Tetragonal Ca2FeO3F from first principles

The starting structure is that of Sr2FeO3F (P4/nmm), with Sr replaced by Ca.

VASP relaxed the atoms and the lattice in PBE+U, with PBE PAW potentials (O, F, Ca_pv, Fe_pv), a 520 eV cutoff, Gaussian smearing of 0.05 eV, U = 5.3 eV on Fe d and 4×4×2 k-points along the computed cell's own vectors. r2SCAN was run once at that geometry, with no U, from the same starting spins. The spins are collinear and spin–orbit coupling is left out, so no moment has an orbital part. An atom's moment is the part within a sphere round it, so the atoms' moments needn't add up to the cell's. In a test, such moments on V to Ni lay typically 0.2 to 0.4 μB from measured ordered moments. In a test, a search of spin orders like the one below ended with antiparallel spins for three in four known antiferromagnets, and with parallel ones for seven in eight ferromagnets.

Computing times, on virtual CPUs of a shared server
Method | k-points | Work | Runs | Total CPU time
PBE+U (VASP) | 4×4×2 | 1 cell of 28 atoms, relaxed | 8 | 9 h
r2SCAN (VASP) | 4×4×2 | 1 cell of 28 atoms, fixed geometry | 1 | 3.6 h
A total includes any relaxation, mostly from another method's geometry, and further runs for band edges, spin states, other properties or references, whose cells and meshes can differ.

The PBE+U formation energy is against the pure elements, each relaxed by the same method but with no U on Fe. It includes the fitted corrections of Wang et al. (2021) that the Materials Project uses: −0.687 eV for each O, −0.462 eV for each F and −2.256 eV for each Fe. In a test on known compounds, such values lay typically 0.05 eV per atom from measured enthalpies, and over 0.18 in one case of ten. It doesn't show whether the crystal is stable against other compounds.

The crystal is tetragonal (P4/nmm). Its 28-atom cell in JSON:
{"lattice_angstrom": [[-3.8409, -3.8409, 0.0], [-3.8409, 3.8409, 0.0], [0.0, 0.0, -12.349]], "species": ["O", "O", "O", "O", "O", "O", "O", "O", "O", "O", "O", "O", "F", "F", "F", "F", "Ca", "Ca", "Ca", "Ca", "Ca", "Ca", "Ca", "Ca", "Fe", "Fe", "Fe", "Fe"], "fractional": [[0.0, 0.0, 0.7401], [0.0, 0.0, 0.2599], [0.5, 0.0, 0.7401], [0.5, 0.0, 0.2599], [0.75, 0.75, 0.9228], [0.75, 0.25, 0.0772], [0.5, 0.5, 0.7401], [0.5, 0.5, 0.2599], [0.0, 0.5, 0.7401], [0.0, 0.5, 0.2599], [0.25, 0.25, 0.9228], [0.25, 0.75, 0.0772], [0.75, 0.75, 0.5601], [0.75, 0.25, 0.4399], [0.25, 0.25, 0.5601], [0.25, 0.75, 0.4399], [0.75, 0.25, 0.8971], [0.75, 0.75, 0.1029], [0.75, 0.25, 0.6239], [0.75, 0.75, 0.3761], [0.25, 0.75, 0.8971], [0.25, 0.25, 0.1029], [0.25, 0.75, 0.6239], [0.25, 0.25, 0.3761], [0.75, 0.75, 0.7667], [0.75, 0.25, 0.2333], [0.25, 0.25, 0.7667], [0.25, 0.75, 0.2333]]}

Spin moments in μB, in the same order of atoms:
PBE+U: 0.00 0.00 0.00 0.00 0.14 0.14 0.00 0.00 0.00 0.00 −0.14 −0.14 0.01 0.01 −0.01 −0.01 0.02 0.02 0.00 0.00 −0.02 −0.02 0.00 0.00 4.17 4.17 −4.17 −4.17
r2SCAN: 0.00 0.00 0.00 0.00 0.17 0.17 0.00 0.00 0.00 0.00 −0.17 −0.17 0.01 0.01 −0.01 −0.01 0.02 0.02 0.00 0.00 −0.02 −0.02 0.00 0.00 3.91 3.91 −3.91 −3.91

Property | Method and value
Net spin moment of the 28-atom cell | PBE+U gives 0.00 μB, r2SCAN gives 0.00 μB
Formation energy | PBE+U gives −2.918 eV/atom
Volume | PBE+U gives 13.01 Å³ per atom

In PBE+U the state given has antiparallel spins that cancel, and a gap at the computed k-points. Its spins started with sizes of 5 μB on Fe. The cell was doubled to hold this order. The crystal was first relaxed from a start with parallel spins, and two other patterns of signs were then tried at that geometry. The lower lay 184 meV per atom of Fe below the first state, so it was relaxed in its turn and is the one given. The first had parallel spins, with a net moment of 20.00 μB for this cell. An order that wasn't tried may lie lower. The relaxation kept the symmetry of the atoms and their starting spins. Any distortions of under 0.02 Å were then averaged out.